Trigonal K2PbGeBr6 from first principles

The starting structure is a calculated one from the Alexandria database (agm004947335).

Method
HSE06: hybrid DFT (our DFT code), gave the structure
r2SCAN: meta-GGA DFT (our DFT code), relaxed for itself
PET-MAD-S 1.6: machine-learned potential, relaxed for itself

Computing times, on virtual CPUs of a shared AMD EPYC server
Method | k-points | One run
HSE06 (our DFT code) | 4×4×4 | 2.3 min on 4 CPUs
r2SCAN (our DFT code) | 4×4×4 | 77 s on 1 CPU
r2SCAN+rVV10 (VASP) | 4×4×4 | not given
MS-B86bl (VASP) | 4×4×4 | not given
DD-RSH-CAM (VASP) | 2×2×2 | not given
PET-MAD-S 1.6 | n/a | under 1 s on 1 CPU
One run is the wall time to compute the 10-atom cell from scratch, at fixed geometry with those k-points, plus any analysis of its bands, orbitals and charges, which differs between methods. One run of DD-RSH-CAM (VASP) leaves out the run for its permittivity.

Spin-orbit coupling is left out of the properties listed below, though the crystal holds Pb. The formation energy's elemental references include the Br2 molecule.

Structure
The crystal is trigonal (R3). Its primitive cell in extended XYZ format, in Å:
10
Lattice="3.9227 2.2648 7.049 -3.9227 2.2648 7.049 0 -4.5295 7.049" pbc="T T T"
K 0 0 21.07
K 0 0 10.449
Ge 0 0 5.928
Br 3.174 0.145 11.65
Br -1.462 -2.821 11.65
Br -1.712 2.676 11.65
Br 1.52 -1.81 8.039
Br -2.328 -0.411 8.039
Br 0.808 2.221 8.039
Pb 0 0 16.546

Stability
At 0 K, HSE06 finds no imaginary vibration at the zone centre, though PET-MAD-S 1.6 finds a vibration that is very soft or unstable.

Properties
Property | HSE06 | r2SCAN | PET-MAD-S 1.6
Band gap (eV) | 2.88 | 2.29 | n/a
Formation energy (eV/atom) | −1.279 | −1.391 | −1.401
Volume per atom (Å³) | 37.57 | 36.26 | 35.64
Harmonic-mean electron mass (m_e) | n/a | 0.651 | n/a
Harmonic-mean hole mass (m_e) | n/a | 0.30 | n/a

PBEsol in our DFT code disagrees on the harmonic-mean electron mass, giving 0.358 m_e. r2SCAN+rVV10 in the program VASP disagrees on the harmonic-mean electron mass, giving 0.427 m_e.